Relaxed structures: Nb2Mo3

In Nb2Mo3, every Mo atom was replaced by Ta or Re. Each began in the structure of Nb2Mo3, and the atoms and the lattice relaxed within its symmetry.

Nb2Mo3 (C2/m), relaxed in mBEEF (VASP):
{"group": "C2/m", "cell": {"a": 13.082, "b": 4.48, "c": 2.778, "beta": 98.15}, "sites": [["Mo", "2b", 0, 0.5, 0], ["Mo", "4i", 0.2011, 0.5, 0.8064], ["Nb", "4i", 0.1013, 0, 0.3958]]}

Nb2Mo3 (C2/m), relaxed in HSE06 (our DFT code):
{"group": "C2/m", "cell": {"a": 13.162, "b": 4.499, "c": 2.765, "beta": 98.18}, "sites": [["Mo", "2b", 0, 0.5, 0], ["Mo", "4i", 0.2015, 0.5, 0.8088], ["Nb", "4i", 0.1012, 0, 0.3937]]}

Nb2Mo3 (C2/m), relaxed in BLYP (SIESTA):
{"group": "C2/m", "cell": {"a": 13.391, "b": 4.585, "c": 2.847, "beta": 98.16}, "sites": [["Mo", "2b", 0, 0.5, 0], ["Mo", "4i", 0.2011, 0.5, 0.8073], ["Nb", "4i", 0.1012, 0, 0.3955]]}

Nb2Ta3 (C2/m), relaxed in r2SCAN (our DFT code):
{"group": "C2/m", "cell": {"a": 13.63, "b": 4.664, "c": 2.868, "beta": 98.28}, "sites": [["Nb", "4i", 0.0999, 0, 0.4042], ["Ta", "2b", 0, 0.5, 0], ["Ta", "4i", 0.2, 0.5, 0.7787]]}

Nb2Ta3 (C2/m), relaxed in PBEsol (our DFT code):
{"group": "C2/m", "cell": {"a": 13.524, "b": 4.638, "c": 2.835, "beta": 98.02}, "sites": [["Nb", "4i", 0.0999, 0, 0.4037], ["Ta", "2b", 0, 0.5, 0], ["Ta", "4i", 0.2001, 0.5, 0.7819]]}

Nb2Ta3 (C2/m), relaxed in mBEEF (VASP):
{"group": "C2/m", "cell": {"a": 13.486, "b": 4.618, "c": 2.82, "beta": 98.06}, "sites": [["Nb", "4i", 0.1004, 0, 0.4035], ["Ta", "2b", 0, 0.5, 0], ["Ta", "4i", 0.2, 0.5, 0.7837]]}

Nb2Ta3 (C2/m), relaxed in HSE06 (our DFT code):
{"group": "C2/m", "cell": {"a": 13.61, "b": 4.667, "c": 2.865, "beta": 98.13}, "sites": [["Nb", "4i", 0.0991, 0, 0.4056], ["Ta", "2b", 0, 0.5, 0], ["Ta", "4i", 0.2003, 0.5, 0.7705]]}

Nb2Ta3 (C2/m), relaxed in BLYP (SIESTA):
{"group": "C2/m", "cell": {"a": 13.846, "b": 4.734, "c": 2.899, "beta": 98.11}, "sites": [["Nb", "4i", 0.1002, 0, 0.4033], ["Ta", "2b", 0, 0.5, 0], ["Ta", "4i", 0.2, 0.5, 0.7806]]}

Nb2Re3 (C2/m), relaxed in PBEsol (our DFT code):
{"group": "C2/m", "cell": {"a": 12.979, "b": 4.436, "c": 2.737, "beta": 97.89}, "sites": [["Nb", "4i", 0.1018, 0, 0.3965], ["Re", "2b", 0, 0.5, 0], ["Re", "4i", 0.2008, 0.5, 0.7951]]}

Nb2Re3 (C2/m), relaxed in mBEEF (VASP):
{"group": "C2/m", "cell": {"a": 12.911, "b": 4.409, "c": 2.723, "beta": 97.91}, "sites": [["Nb", "4i", 0.1023, 0, 0.3969], ["Re", "2b", 0, 0.5, 0], ["Re", "4i", 0.2007, 0.5, 0.7947]]}

Nb2Re3 (C2/m), relaxed in HSE06 (our DFT code):
{"group": "C2/m", "cell": {"a": 13.009, "b": 4.456, "c": 2.736, "beta": 97.97}, "sites": [["Nb", "4i", 0.1027, 0, 0.3968], ["Re", "2b", 0, 0.5, 0], ["Re", "4i", 0.2, 0.5, 0.7964]]}

Nb2Re3 (C2/m), relaxed in BLYP (SIESTA):
{"group": "C2/m", "cell": {"a": 13.281, "b": 4.526, "c": 2.806, "beta": 97.94}, "sites": [["Nb", "4i", 0.1022, 0, 0.3956], ["Re", "2b", 0, 0.5, 0], ["Re", "4i", 0.2006, 0.5, 0.7951]]}

Nb2Ta3 (C2/m), held on the lattice of Nb2Mo3, relaxed in r2SCAN (our DFT code):
{"group": "C2/m", "cell": {"a": 13.172, "b": 4.51, "c": 2.799, "beta": 98.14}, "sites": [["Nb", "4i", 0.0997, 0, 0.4042], ["Ta", "2b", 0, 0.5, 0], ["Ta", "4i", 0.2, 0.5, 0.7799]]}

Nb2Ta3 (C2/m), held on the lattice of Nb2Mo3, relaxed in PBEsol (our DFT code):
{"group": "C2/m", "cell": {"a": 13.072, "b": 4.479, "c": 2.776, "beta": 98.13}, "sites": [["Nb", "4i", 0.0997, 0, 0.4035], ["Ta", "2b", 0, 0.5, 0], ["Ta", "4i", 0.2001, 0.5, 0.7835]]}

Nb2Ta3 (C2/m), held on the lattice of Nb2Mo3, relaxed in mBEEF (VASP):
{"group": "C2/m", "cell": {"a": 13.082, "b": 4.48, "c": 2.778, "beta": 98.15}, "sites": [["Nb", "4i", 0.1001, 0, 0.4034], ["Ta", "2b", 0, 0.5, 0], ["Ta", "4i", 0.2, 0.5, 0.7854]]}

Nb2Ta3 (C2/m), held on the lattice of Nb2Mo3, relaxed in HSE06 (our DFT code):
{"group": "C2/m", "cell": {"a": 13.162, "b": 4.499, "c": 2.765, "beta": 98.18}, "sites": [["Nb", "4i", 0.0993, 0, 0.4058], ["Ta", "2b", 0, 0.5, 0], ["Ta", "4i", 0.2002, 0.5, 0.7739]]}

Nb2Ta3 (C2/m), held on the lattice of Nb2Mo3, relaxed in BLYP (SIESTA):
{"group": "C2/m", "cell": {"a": 13.392, "b": 4.585, "c": 2.847, "beta": 98.16}, "sites": [["Nb", "4i", 0.0999, 0, 0.4032], ["Ta", "2b", 0, 0.5, 0], ["Ta", "4i", 0.2, 0.5, 0.7827]]}
